Relaxed structures: NbMoS4

Biaxial strain was applied to a sheet of NbMoS4 in its plane. Positive strain is tensile. Only the atoms relaxed in the strained cells.

A sheet of NbMoS4, relaxed in r2SCAN (VASP):
6
Lattice="5.6887 0 0 0 3.2784 0 0 0 16.1396" pbc="T T F"
S 3.818 0 6.515
S 0.919 1.639 6.547
Mo 5.67 0 8.068
Nb 2.871 1.639 8.068
S 3.818 0 9.622
S 0.919 1.639 9.59

A sheet of NbMoS4, +1% biaxial strain in its plane, relaxed in r2SCAN (VASP):
6
Lattice="5.7452 0 0 0 3.3114 0 0 0 16.1396" pbc="T T F"
S 3.856 0 6.526
S 0.927 1.656 6.558
Mo 5.726 0 8.068
Nb 2.9 1.656 8.068
S 3.856 0 9.611
S 0.927 1.656 9.579

A sheet of NbMoS4, +1% biaxial strain in its plane, relaxed in PBEsol (VASP):
6
Lattice="5.6643 0 0 0 3.2661 0 0 0 16.1396" pbc="T T F"
S 3.805 0 6.522
S 0.912 1.633 6.55
Mo 5.65 0 8.068
Nb 2.853 1.633 8.068
S 3.805 0 9.615
S 0.912 1.633 9.587

A sheet of NbMoS4, +2% biaxial strain in its plane, relaxed in r2SCAN (VASP):
6
Lattice="5.8021 0 0 0 3.3442 0 0 0 16.1396" pbc="T T F"
S 3.895 0 6.537
S 0.935 1.672 6.568
Mo 5.783 0 8.068
Nb 2.929 1.672 8.068
S 3.895 0 9.6
S 0.935 1.672 9.569

A sheet of NbMoS4, +2% biaxial strain in its plane, relaxed in PBEsol (VASP):
6
Lattice="5.7204 0 0 0 3.2984 0 0 0 16.1396" pbc="T T F"
S 3.844 0 6.533
S 0.92 1.649 6.562
Mo 5.705 0 8.068
Nb 2.882 1.649 8.068
S 3.844 0 9.604
S 0.92 1.649 9.575

A sheet of NbMoS4, +4% biaxial strain in its plane, relaxed in r2SCAN (VASP):
6
Lattice="5.9159 0 0 0 3.4098 0 0 0 16.1396" pbc="T T F"
S 3.974 0 6.557
S 0.951 1.705 6.587
Mo 5.897 0 8.068
Nb 2.986 1.705 8.068
S 3.974 0 9.579
S 0.951 1.705 9.55

A sheet of NbMoS4, +4% biaxial strain in its plane, relaxed in PBEsol (VASP):
6
Lattice="5.8326 0 0 0 3.3631 0 0 0 16.1396" pbc="T T F"
S 3.921 0 6.554
S 0.936 1.682 6.584
Mo 5.816 0 8.068
Nb 2.94 1.682 8.068
S 3.921 0 9.582
S 0.936 1.682 9.553
